Computed properties of Hf4ZrTiN6 (Cm)

The starting structure is that of HfN (Fm-3m), with 1/6 of the Hf replaced by Zr and 1/6 of the Hf replaced by Ti in one ordered arrangement.

How was it computed?
The geometry is from r2SCAN (VASP, 520 eV cutoff) under symmetry constraints. Values from the machine-learned potential SevenNet-l3i5 follow a separate relaxation.

Computing times, on virtual CPUs of a shared Intel Xeon server
Method | k-points | One run
r2SCAN (VASP) | 10×10×10 | 4.3 min on 16 CPUs
LAK (VASP) | 10×10×10 | 11 min on 8 CPUs
SevenNet-l3i5 | n/a | under 1 s on 1 CPU
One run is the wall time to compute the 12-atom cell from scratch, at fixed geometry with those k-points, plus any analysis of its bands, orbitals and charges, which differs between methods.

The density of states is a broadened average over interpolated bands, and can be 20% or more from the value at the Fermi level itself. The k-mesh alone can make changes of about 3% in the density of states, so its trend here is hardly resolved.

What does the calculation predict?
Property | Method and value
Formation energy (eV/atom) | r2SCAN gives −1.980, SevenNet-l3i5 gives −1.767
Bulk modulus (GPa) | SevenNet-l3i5 gives 258
Density of states within 0.4 eV of E_F (states/eV per atom) | r2SCAN gives 0.34

What is known of its stability?
At 0 K, SevenNet-l3i5 finds no imaginary vibration in a supercell of 24 atoms.

Where are the atoms?
data_Hf4ZrTiN6
_symmetry_space_group_name_H-M 'Cm'
_symmetry_Int_Tables_number 8
_cell_length_a 16.478
_cell_length_b 3.17
_cell_length_c 5.508
_cell_angle_alpha 90
_cell_angle_beta 109.51
_cell_angle_gamma 90
loop_
_atom_site_label
_atom_site_fract_x
_atom_site_fract_y
_atom_site_fract_z
N1 0.9182 0 0.5853
N2 0.4175 0 0.0836
N3 0.2526 0 0.2455
N4 0.752 0 0.7593
N5 0.581 0 0.9072
N6 0.0782 0 0.4192
Ti1 0.5003 0 0.4993
Zr1 0.6657 0 0.3355
Hf1 0.0007 0 0.0012
Hf2 0.3334 0 0.6638
Hf3 0.8365 0 0.1732
Hf4 0.1639 0 0.827